Magnetic moments of Ru3NiGeSi2 (Pnma)

The starting structure is that of Ru4Si3 (Pnma), with the Ru on one of its sites replaced by Ni, and the Si on one of its sites replaced by Ge.

Method
VASP relaxed the atoms and the lattice in PBE, with PBE PAW potentials (Si, Ni_pv, Ge_d, Ru_pv), a 520 eV cutoff, Gaussian smearing of 0.1 eV and 5×7×2 k-points along the computed cell's own vectors. The spins are collinear and spin–orbit coupling is left out, so no moment has an orbital part. An atom's moment is the part within a sphere round it, so the atoms' moments needn't add up to the cell's.

Computing times, on virtual CPUs of a shared Intel Xeon server
Method | k-points | Work | Runs | Total CPU time
PBE (VASP) | 5×7×2 | 1 cell of 28 atoms, relaxed | 6 | 7.7 h
A total includes any relaxation, mostly from another method's geometry, and further runs for band edges, spin states, other properties or references, whose cells and meshes can differ.

The PBE formation energy is against the pure elements, each relaxed by the same method, and has no fitted corrections. In a test on known compounds, such values lay typically 0.05 eV per atom from measured enthalpies, and over 0.18 in one case of ten. It doesn't show whether the crystal is stable against other compounds.

Results
Property | Method and value
Net spin moment of the 28-atom cell | PBE gives 0.00 μB
Formation energy | PBE gives −0.439 eV/atom
Volume | PBE gives 12.89 Å³ per atom

In PBE the state given has no atom with a moment of 0.1 μB or more, and no gap or one of under 0.1 eV. Its spins started with sizes of 1.5 μB on Ni. The crystal was first relaxed from a start with parallel spins, and two other patterns of signs were then tried at that geometry. Both ended with much the same moments as the first. An order that wasn't tried may lie lower. The relaxation kept the symmetry of the atoms and their starting spins. Any distortions of under 0.02 Å were then averaged out.

Structure
The crystal is orthorhombic, Pnma (No. 62), with a = 5.096 Å, b = 4.068 Å, c = 17.404 Å. These and the sites are of the conventional cell, and the computed one has 28 atoms.

Element | Site | Position | Spin moment in PBE (μB)
Si | 4c | 0.0044, 1/4, 0.6041 | 0.00
Si | 4c | 0.1587, 1/4, 0.0326 | 0.00
Ni | 4c | 0.1393, 3/4, 0.2651 | 0.00
Ge | 4c | 0.3650, 1/4, 0.3103 | 0.00
Ru | 4c | 0.0134, 1/4, 0.8943 | 0.00
Ru | 4c | 0.1727, 1/4, 0.4713 | 0.00
Ru | 4c | 0.3508, 1/4, 0.1645 | 0.00